ZrCo4Ge6 (I-42m)

The starting structure is a calculated one from the Alexandria database (agm002263487).

We optimised the atoms and lattice with plane-wave r2SCAN in our DFT code, keeping the symmetry. We then ran the hybrid HSE06 (our DFT code) on the result. For comparison we relaxed it with PBEsol (our DFT code) and the machine-learned potential SevenNet-l3i5.

Computing times, on virtual CPUs of a shared AMD EPYC server
Method | k-points | One run
r2SCAN (our DFT code) | 7×7×7 | 1.9 min on 1 CPU
r2SCAN (VASP) | 7×7×7 | not given
PBEsol (our DFT code) | 7×7×7 | 88 s on 1 CPU
r2SCAN+rVV10 (our DFT code) | 7×7×7 | 3.1 min on 4 CPUs
HSE06 (our DFT code) | 7×7×7 | 4.7 min on 12 CPUs
SevenNet-l3i5 | n/a | under 1 s on 1 CPU
One run is the wall time to compute the 11-atom cell from scratch, at fixed geometry with those k-points, plus any analysis of its bands, orbitals and charges, which differs between methods.

The properties listed below are for a state with no moment on Co. HSE06 tends to make a metal's bands too wide and its moments too large, so a GGA is often nearer to measurement. The density of states is a broadened average over interpolated bands, and can be 20% or more from the value at the Fermi level itself.

The crystal is tetragonal, I-42m (No. 121), with a = 6.158 Å, c = 8.518 Å. Its sites are Co 8i (0.315, 0.315, 0.077); Ge 4c (0, 1/2, 0), 8i (0.162, 0.162, 0.295); Zr 2a (0, 0, 0).

Formation energy (eV/atom): r2SCAN gives −0.195, PBEsol gives −0.383, SevenNet-l3i5 gives −0.335
Volume per atom (Å³): r2SCAN gives 14.68, PBEsol gives 14.49, SevenNet-l3i5 gives 15.23
Bulk modulus (GPa): PBEsol gives 156, SevenNet-l3i5 gives 121
Density of states within 0.4 eV of E_F (states/eV per atom): r2SCAN gives 0.52, HSE06 gives 0.40, PBEsol gives 0.56
Shear modulus (GPa): PBEsol gives 61, SevenNet-l3i5 gives 37
Debye temperature from elasticity (K): PBEsol gives 380, SevenNet-l3i5 gives 300
Highest phonon at Γ (cm⁻¹): PBEsol gives 337, SevenNet-l3i5 gives 298

It has no band gap in r2SCAN. It has none in HSE06 either.

At 0 K, PBEsol finds no imaginary vibration at the zone centre.